Relaxed structures: Pt2Zn3Sn2

One point defect at a time was put into Pt2Zn3Sn2: Pt-on-Zn antisite (9-fold site); Pt vacancy (11-fold site); Zn interstitial. The perfect cell has 42 atoms. Its lattice was held, and the atoms relaxed.

A neutral Pt-on-Zn antisite (9-fold site) in Pt2Zn3Sn2 (P63/mmc), 42-atom cell, relaxed in r2SCAN:
{"group": "P-62m", "cell": {"a": 7.504, "c": 15.621}, "sites": [["Pt", "1a", 0, 0, 0], ["Pt", "1b", 0, 0, 0.5], ["Pt", "2d", "1/3", "2/3", 0.5], ["Pt", "3f", 0, 0.3557, 0], ["Pt", "6i", 0, 0.6674, 0.2502], ["Sn", "2e", 0, 0, 0.3228], ["Sn", "4h", "1/3", "2/3", 0.3228], ["Sn", "6i", 0, 0.3369, 0.1769], ["Zn", "2c", "1/3", "2/3", 0], ["Zn", "3g", 0, 0.3335, 0.5], ["Zn", "6i", 0, 0.6669, 0.419], ["Zn", "6i", 0, 0.6838, 0.0808]]}

A neutral Pt-on-Zn antisite (9-fold site) in Pt2Zn3Sn2 (P63/mmc), 42-atom cell, relaxed in PBEsol:
{"group": "P-62m", "cell": {"a": 7.475, "c": 15.559}, "sites": [["Pt", "1a", 0, 0, 0], ["Pt", "1b", 0, 0, 0.5], ["Pt", "2d", "1/3", "2/3", 0.5], ["Pt", "3f", 0, 0.3544, 0], ["Pt", "6i", 0, 0.6674, 0.2502], ["Sn", "2e", 0, 0, 0.3227], ["Sn", "4h", "1/3", "2/3", 0.3227], ["Sn", "6i", 0, 0.3364, 0.1768], ["Zn", "2c", "1/3", "2/3", 0], ["Zn", "3g", 0, 0.3335, 0.5], ["Zn", "6i", 0, 0.6668, 0.4191], ["Zn", "6i", 0, 0.6828, 0.0807]]}

A neutral Pt vacancy (11-fold site) in Pt2Zn3Sn2 (P63/mmc), 42-atom cell, relaxed in r2SCAN:
{"group": "P-62m", "cell": {"a": 7.504, "c": 15.621}, "sites": [["Pt", "2d", "1/3", "2/3", 0.5], ["Pt", "3f", 0, 0.3332, 0], ["Pt", "6i", 0, 0.6677, 0.2505], ["Sn", "2e", 0, 0, 0.3355], ["Sn", "4h", "1/3", "2/3", 0.3222], ["Sn", "6i", 0, 0.3316, 0.1777], ["Zn", "1a", 0, 0, 0], ["Zn", "2c", "1/3", "2/3", 0], ["Zn", "3g", 0, 0.3054, 0.5], ["Zn", "6i", 0, 0.6616, 0.4196], ["Zn", "6i", 0, 0.6656, 0.0812]]}

A neutral Pt vacancy (11-fold site) in Pt2Zn3Sn2 (P63/mmc), 42-atom cell, relaxed in PBEsol:
{"group": "P-62m", "cell": {"a": 7.475, "c": 15.559}, "sites": [["Pt", "2d", "1/3", "2/3", 0.5], ["Pt", "3f", 0, 0.3332, 0], ["Pt", "6i", 0, 0.6682, 0.2507], ["Sn", "2e", 0, 0, 0.3361], ["Sn", "4h", "1/3", "2/3", 0.3221], ["Sn", "6i", 0, 0.3317, 0.1779], ["Zn", "1a", 0, 0, 0], ["Zn", "2c", "1/3", "2/3", 0], ["Zn", "3g", 0, 0.3023, 0.5], ["Zn", "6i", 0, 0.6592, 0.4196], ["Zn", "6i", 0, 0.6656, 0.0811]]}

A neutral Zn interstitial in Pt2Zn3Sn2 (P63/mmc), 42-atom cell, relaxed in r2SCAN:
{"group": "P-62m", "cell": {"a": 7.504, "c": 15.621}, "sites": [["Pt", "1a", 0, 0, 0], ["Pt", "2c", "1/3", "2/3", 0], ["Pt", "3g", 0, 0.6829, 0.5], ["Pt", "6i", 0, 0.3327, 0.2487], ["Sn", "2e", 0, 0, 0.1744], ["Sn", "4h", "1/3", "2/3", 0.1753], ["Sn", "6i", 0, 0.6653, 0.3195], ["Zn", "2d", "1/3", "2/3", 0.5], ["Zn", "2e", 0, 0, 0.4226], ["Zn", "3f", 0, 0.6669, 0], ["Zn", "6i", 0, 0.3346, 0.0802], ["Zn", "6i", 0, 0.3506, 0.4189]]}

A neutral Zn interstitial in Pt2Zn3Sn2 (P63/mmc), 42-atom cell, relaxed in PBEsol:
{"group": "P-62m", "cell": {"a": 7.475, "c": 15.559}, "sites": [["Pt", "1a", 0, 0, 0], ["Pt", "2c", "1/3", "2/3", 0], ["Pt", "3g", 0, 0.684, 0.5], ["Pt", "6i", 0, 0.3327, 0.2488], ["Sn", "2e", 0, 0, 0.1748], ["Sn", "4h", "1/3", "2/3", 0.1754], ["Sn", "6i", 0, 0.6651, 0.3196], ["Zn", "2d", "1/3", "2/3", 0.5], ["Zn", "2e", 0, 0, 0.4218], ["Zn", "3f", 0, 0.6669, 0], ["Zn", "6i", 0, 0.3344, 0.0802], ["Zn", "6i", 0, 0.3507, 0.419]]}
